Magnetic moments of Hf6Co8Ni8P7 (Fm-3m)

The starting structure is that of Hf6Ni16Si7 (Fm-3m), with the Ni on one of its sites replaced by Co, and Si replaced by P.

VASP relaxed the atoms and the lattice in PBE, with PBE PAW potentials (P, Co, Ni_pv, Hf_pv), a 520 eV cutoff, Gaussian smearing of 0.1 eV and 4×4×4 k-points along the computed cell's own vectors. The spins are collinear and spin–orbit coupling is left out, so no moment has an orbital part. An atom's moment is the part within a sphere round it, so the atoms' moments needn't add up to the cell's.

Computing times, on virtual CPUs of a shared server
Method | k-points | Work | Runs | Total CPU time
PBE (VASP) | 4×4×4 | 1 cell of 29 atoms, relaxed | 2 | 74 min
A total includes any relaxation, mostly from another method's geometry, and further runs for band edges, spin states, other properties or references, whose cells and meshes can differ.

The PBE formation energy is against the pure elements, each relaxed by the same method, and has no fitted corrections. In a test on known compounds, such values lay typically 0.05 eV per atom from measured enthalpies, and over 0.18 in one case of ten. It doesn't show whether the crystal is stable against other compounds.

Property | Method and value
Net spin moment of the 29-atom cell | PBE gives 0.00 μB
Formation energy | PBE gives −0.750 eV/atom
Volume | PBE gives 12.22 Å³ per atom

In PBE the state given has no atom with a moment of 0.1 μB or more, and no gap or one of under 0.1 eV. Its spins started with sizes of 2.5 μB on Co and 1.5 μB on Ni. The crystal was relaxed from a start with parallel spins. No antiparallel start was tried, and one might keep its moments. The relaxation kept the symmetry of the atoms and their starting spins. Any distortions of under 0.02 Å were then averaged out.

The crystal is cubic (Fm-3m). Its 29-atom cell in extended XYZ format, in Å:
29
Lattice="0 5.6159 5.6159 5.6159 0 5.6159 5.6159 5.6159 0" pbc="T T T"
P 2.808 5.616 2.808
P 0 0 0
P 2.808 2.808 0
P 2.808 0 2.808
P 0 2.808 2.808
P 2.808 2.808 5.616
P 5.616 2.808 2.808
Co 7.503 7.503 7.503
Co 9.344 7.503 9.344
Co 9.344 9.344 7.503
Co 3.728 3.728 3.728
Co 3.728 1.888 1.888
Co 1.888 1.888 3.728
Co 7.503 9.344 9.344
Co 1.888 3.728 1.888
Ni 4.308 4.308 1.308
Ni 9.924 9.924 9.924
Ni 1.308 4.308 4.308
Ni 4.308 1.308 4.308
Ni 9.924 6.924 6.924
Ni 6.924 6.924 9.924
Ni 6.924 9.924 6.924
Ni 1.308 1.308 1.308
Hf 5.616 3.358 5.616
Hf 5.616 5.616 3.358
Hf 3.358 5.616 5.616
Hf 5.616 5.616 7.874
Hf 7.874 5.616 5.616
Hf 5.616 7.874 5.616

Spin moments in μB, in the same order of atoms:
PBE: 0.00 0.00 0.00 0.00 0.00 0.00 0.00 0.00 0.00 0.00 0.00 0.00 0.00 0.00 0.00 0.00 0.00 0.00 0.00 0.00 0.00 0.00 0.00 0.00 0.00 0.00 0.00 0.00 0.00